Relaxed structures: Mg2Ga

Films of Mg2Ga with (0001) faces were cut to different thicknesses. Each has the bulk's composition, and bare surfaces. The in-plane lattice was held at the bulk's, and all atoms relaxed.

Mg2Ga (P63/mmc), relaxed in r2SCAN (our DFT code):
{"group": "P6_3/mmc", "cell": {"a": 3.133, "c": 14.305}, "sites": [["Ga", "2c", "1/3", "2/3", 0.25], ["Mg", "4f", "1/3", "2/3", 0.5908]]}

Mg2Ga (P63/mmc), relaxed in PBEsol (our DFT code):
{"group": "P6_3/mmc", "cell": {"a": 3.114, "c": 14.42}, "sites": [["Ga", "2c", "1/3", "2/3", 0.25], ["Mg", "4f", "1/3", "2/3", 0.5907]]}

Mg2Ga (P63/mmc), relaxed in optB86b-vdW (VASP):
{"group": "P6_3/mmc", "cell": {"a": 3.134, "c": 14.425}, "sites": [["Ga", "2c", "1/3", "2/3", 0.25], ["Mg", "4f", "1/3", "2/3", 0.5903]]}

Mg2Ga (P63/mmc), relaxed in vdW-DF2 (VASP):
{"group": "P6_3/mmc", "cell": {"a": 3.233, "c": 14.58}, "sites": [["Ga", "2c", "1/3", "2/3", 0.25], ["Mg", "4f", "1/3", "2/3", 0.5879]]}

Mg2Ga (P63/mmc), relaxed in MS2 (GPAW):
{"group": "P6_3/mmc", "cell": {"a": 3.117, "c": 14.448}, "sites": [["Ga", "2c", "1/3", "2/3", 0.25], ["Mg", "4f", "1/3", "2/3", 0.5906]]}

The (0001) surface of Mg2Ga (P63/mmc), 7.2 Å film, relaxed in r2SCAN (our DFT code):
3
Lattice="3.1332 0 0 -1.5666 2.7135 0 0 0 17.5942" pbc="T T F"
Mg 1.567 0.904 6.481
Ga 0 1.809 8.797
Mg 1.567 0.904 11.113

The (0001) surface of Mg2Ga (P63/mmc), 7.2 Å film, relaxed in PBEsol (our DFT code):
3
Lattice="3.1138 0 0 -1.5569 2.6966 0 0 0 17.5942" pbc="T T F"
Mg 1.557 0.899 6.475
Ga 0 1.798 8.797
Mg 1.557 0.899 11.119

The (0001) surface of Mg2Ga (P63/mmc), 7.2 Å film, relaxed in optB86b-vdW (VASP):
3
Lattice="3.1339 0 0 -1.567 2.7141 0 0 0 17.5942" pbc="T T F"
Mg 1.567 0.905 6.46
Ga 0 1.809 8.797
Mg 1.567 0.905 11.134

The (0001) surface of Mg2Ga (P63/mmc), 7.2 Å film, relaxed in vdW-DF2 (VASP):
3
Lattice="3.2311 0 0 -1.6155 2.7982 0 0 0 17.5942" pbc="T T F"
Mg 1.616 0.933 6.379
Ga 0 1.865 8.797
Mg 1.616 0.933 11.215

The (0001) surface of Mg2Ga (P63/mmc), 7.2 Å film, relaxed in MS2 (GPAW):
3
Lattice="3.1173 0 0 -1.5587 2.6997 0 0 0 17.5942" pbc="T T F"
Mg 1.559 0.9 6.453
Ga 0 1.8 8.797
Mg 1.559 0.9 11.141

The (0001) surface of Mg2Ga (P63/mmc), 14.4 Å film, relaxed in r2SCAN (our DFT code):
6
Lattice="3.1332 0 0 -1.5666 2.7135 0 0 0 24.8035" pbc="T T F"
Mg 1.567 0.904 6.518
Ga 0 1.809 8.828
Mg 1.567 0.904 11.103
Mg 0 1.809 13.7
Ga 1.567 0.904 15.976
Mg 0 1.809 18.286

The (0001) surface of Mg2Ga (P63/mmc), 14.4 Å film, relaxed in PBEsol (our DFT code):
6
Lattice="3.1138 0 0 -1.5569 2.6966 0 0 0 24.8035" pbc="T T F"
Mg 1.557 0.899 6.495
Ga 0 1.798 8.814
Mg 1.557 0.899 11.1
Mg 0 1.798 13.704
Ga 1.557 0.899 15.989
Mg 0 1.798 18.309

The (0001) surface of Mg2Ga (P63/mmc), 14.4 Å film, relaxed in optB86b-vdW (VASP):
6
Lattice="3.1339 0 0 -1.567 2.7141 0 0 0 24.8035" pbc="T T F"
Mg 1.567 0.905 6.471
Ga 0 1.809 8.808
Mg 1.567 0.905 11.102
Mg 0 1.809 13.701
Ga 1.567 0.905 15.995
Mg 0 1.809 18.332

The (0001) surface of Mg2Ga (P63/mmc), 14.4 Å film, relaxed in vdW-DF2 (VASP):
6
Lattice="3.2311 0 0 -1.6155 2.7982 0 0 0 24.8035" pbc="T T F"
Mg 1.616 0.933 6.318
Ga 0 1.865 8.737
Mg 1.616 0.933 11.11
Mg 0 1.865 13.693
Ga 1.616 0.933 16.066
Mg 0 1.865 18.486

The (0001) surface of Mg2Ga (P63/mmc), 14.4 Å film, relaxed in MS2 (GPAW):
6
Lattice="3.1173 0 0 -1.5587 2.6997 0 0 0 24.8035" pbc="T T F"
Mg 1.559 0.9 6.46
Ga 0 1.8 8.805
Mg 1.559 0.9 11.096
Mg 0 1.8 13.707
Ga 1.559 0.9 15.998
Mg 0 1.8 18.344

The (0001) surface of Mg2Ga (P63/mmc), 21.6 Å film, relaxed in r2SCAN (our DFT code):
9
Lattice="3.1332 0 0 -1.5666 2.7135 0 0 0 32.0128" pbc="T T F"
Mg 1.567 0.904 6.594
Ga 0 1.809 8.903
Mg 1.567 0.904 11.179
Mg 0 1.809 13.751
Ga 1.567 0.904 16.006
Mg 0 1.809 18.262
Mg 1.567 0.904 20.833
Ga 0 1.809 23.11
Mg 1.567 0.904 25.419

The (0001) surface of Mg2Ga (P63/mmc), 21.6 Å film, relaxed in PBEsol (our DFT code):
9
Lattice="3.1138 0 0 -1.5569 2.6966 0 0 0 32.0128" pbc="T T F"
Mg 1.557 0.899 6.547
Ga 0 1.798 8.864
Mg 1.557 0.899 11.151
Mg 0 1.798 13.731
Ga 1.557 0.899 16.006
Mg 0 1.798 18.282
Mg 1.557 0.899 20.862
Ga 0 1.798 23.148
Mg 1.557 0.899 25.466

The (0001) surface of Mg2Ga (P63/mmc), 21.6 Å film, relaxed in optB86b-vdW (VASP):
9
Lattice="3.1339 0 0 -1.567 2.7141 0 0 0 32.0128" pbc="T T F"
Mg 1.567 0.905 6.519
Ga 0 1.809 8.855
Mg 1.567 0.905 11.152
Mg 0 1.809 13.723
Ga 1.567 0.905 16.006
Mg 0 1.809 18.29
Mg 1.567 0.905 20.861
Ga 0 1.809 23.158
Mg 1.567 0.905 25.494

The (0001) surface of Mg2Ga (P63/mmc), 21.6 Å film, relaxed in vdW-DF2 (VASP):
9
Lattice="3.2311 0 0 -1.6155 2.7982 0 0 0 32.0128" pbc="T T F"
Mg 1.616 0.933 6.364
Ga 0 1.865 8.782
Mg 1.616 0.933 11.142
Mg 0 1.865 13.674
Ga 1.616 0.933 16.006
Mg 0 1.865 18.339
Mg 1.616 0.933 20.871
Ga 0 1.865 23.231
Mg 1.616 0.933 25.649

The (0001) surface of Mg2Ga (P63/mmc), 21.6 Å film, relaxed in MS2 (GPAW):
9
Lattice="3.1173 0 0 -1.5587 2.6997 0 0 0 32.0128" pbc="T T F"
Mg 1.559 0.9 6.481
Ga 0 1.8 8.828
Mg 1.559 0.9 11.121
Mg 0 1.8 13.721
Ga 1.559 0.9 16.006
Mg 0 1.8 18.292
Mg 1.559 0.9 20.892
Ga 0 1.8 23.185
Mg 1.559 0.9 25.532
